Relaxed structures: InGa2AlP4

In InGa2AlP4, one Ga atom in 8 was replaced by Si, Ge or Hg. All runs used one cell of 32 atoms, in which the atoms and the lattice relaxed.

Si substituting for Ga in InGa2AlP4 (P-42m), 1 in 8, relaxed in r2SCAN (VASP):
{"group": "I222", "cell": {"a": 11.071, "b": 11.125, "c": 11.148}, "sites": [["Al", "8k", 0.2492, 0.002, 0.2486], ["Ga", "2b", 0, 0.5, 0.5], ["Ga", "2c", 0, 0, 0.5], ["Ga", "2d", 0, 0.5, 0], ["Ga", "8k", 0.0019, 0.2501, 0.2497], ["In", "8k", 0.2493, 0.2494, 0.0015], ["P", "8k", 0.1151, 0.1157, 0.8741], ["P", "8k", 0.1192, 0.3797, 0.631], ["P", "8k", 0.1208, 0.1205, 0.3698], ["P", "8k", 0.1212, 0.3813, 0.1317], ["Si", "2a", 0, 0, 0]]}

Si substituting for Ga in InGa2AlP4 (P-42m), 1 in 8, relaxed in PBEsol (VASP):
{"group": "I222", "cell": {"a": 11.048, "b": 11.085, "c": 11.118}, "sites": [["Al", "8k", 0.2492, 0.002, 0.2486], ["Ga", "2b", 0, 0.5, 0.5], ["Ga", "2c", 0, 0, 0.5], ["Ga", "2d", 0, 0.5, 0], ["Ga", "8k", 0.002, 0.2501, 0.2496], ["In", "8k", 0.2492, 0.2492, 0.0016], ["P", "8k", 0.1151, 0.1162, 0.8739], ["P", "8k", 0.1188, 0.3795, 0.6308], ["P", "8k", 0.1205, 0.1207, 0.3701], ["P", "8k", 0.1209, 0.3812, 0.1314], ["Si", "2a", 0, 0, 0]]}

Ge substituting for Ga in InGa2AlP4 (P-42m), 1 in 8, relaxed in r2SCAN (VASP):
{"group": "I222", "cell": {"a": 11.152, "b": 11.174, "c": 11.192}, "sites": [["Al", "8k", 0.0003, 0.2508, 0.7488], ["Ga", "2b", 0, 0.5, 0.5], ["Ga", "2c", 0, 0, 0.5], ["Ga", "2d", 0, 0.5, 0], ["Ga", "8k", 0.2491, 0.4995, 0.2483], ["Ge", "2a", 0, 0, 0], ["In", "8k", 0.2498, 0.2498, 0.4992], ["P", "8k", 0.119, 0.3799, 0.8701], ["P", "8k", 0.1197, 0.1201, 0.6299], ["P", "8k", 0.1198, 0.3805, 0.3698], ["P", "8k", 0.1221, 0.122, 0.1339]]}

Ge substituting for Ga in InGa2AlP4 (P-42m), 1 in 8, relaxed in PBEsol (VASP):
{"group": "I222", "cell": {"a": 11.114, "b": 11.142, "c": 11.149}, "sites": [["Al", "8k", 0.0006, 0.2506, 0.7491], ["Ga", "2b", 0, 0.5, 0.5], ["Ga", "2c", 0, 0, 0.5], ["Ga", "2d", 0, 0.5, 0], ["Ga", "8k", 0.249, 0.4991, 0.2487], ["Ge", "2a", 0, 0, 0], ["In", "8k", 0.2498, 0.2497, 0.499], ["P", "8k", 0.1194, 0.3803, 0.8702], ["P", "8k", 0.1198, 0.3806, 0.37], ["P", "8k", 0.1199, 0.1198, 0.6298], ["P", "8k", 0.122, 0.1213, 0.133]]}

Hg substituting for Ga in InGa2AlP4 (P-42m), 1 in 8, relaxed in r2SCAN (VASP):
{"group": "I222", "cell": {"a": 11.149, "b": 11.17, "c": 11.224}, "sites": [["Al", "8k", 0.0013, 0.2515, 0.253], ["Ga", "2b", 0, 0.5, 0.5], ["Ga", "2c", 0, 0, 0.5], ["Ga", "2d", 0, 0.5, 0], ["Ga", "8k", 0.2481, 0.4986, 0.7531], ["Hg", "2a", 0, 0, 0], ["In", "8k", 0.2497, 0.2496, 0.0005], ["P", "8k", 0.1175, 0.3788, 0.8713], ["P", "8k", 0.1195, 0.1194, 0.6298], ["P", "8k", 0.1208, 0.3821, 0.371], ["P", "8k", 0.1261, 0.1258, 0.1398]]}

Hg substituting for Ga in InGa2AlP4 (P-42m), 1 in 8, relaxed in PBEsol (VASP):
{"group": "I222", "cell": {"a": 11.119, "b": 11.148, "c": 11.184}, "sites": [["Al", "8k", 0.0013, 0.2514, 0.2528], ["Ga", "2b", 0, 0.5, 0.5], ["Ga", "2c", 0, 0, 0.5], ["Ga", "2d", 0, 0.5, 0], ["Ga", "8k", 0.2481, 0.4984, 0.7529], ["Hg", "2a", 0, 0, 0], ["In", "8k", 0.25, 0.2497, 0.0007], ["P", "8k", 0.1178, 0.379, 0.8716], ["P", "8k", 0.1196, 0.119, 0.6298], ["P", "8k", 0.121, 0.3823, 0.3712], ["P", "8k", 0.1259, 0.1251, 0.1388]]}
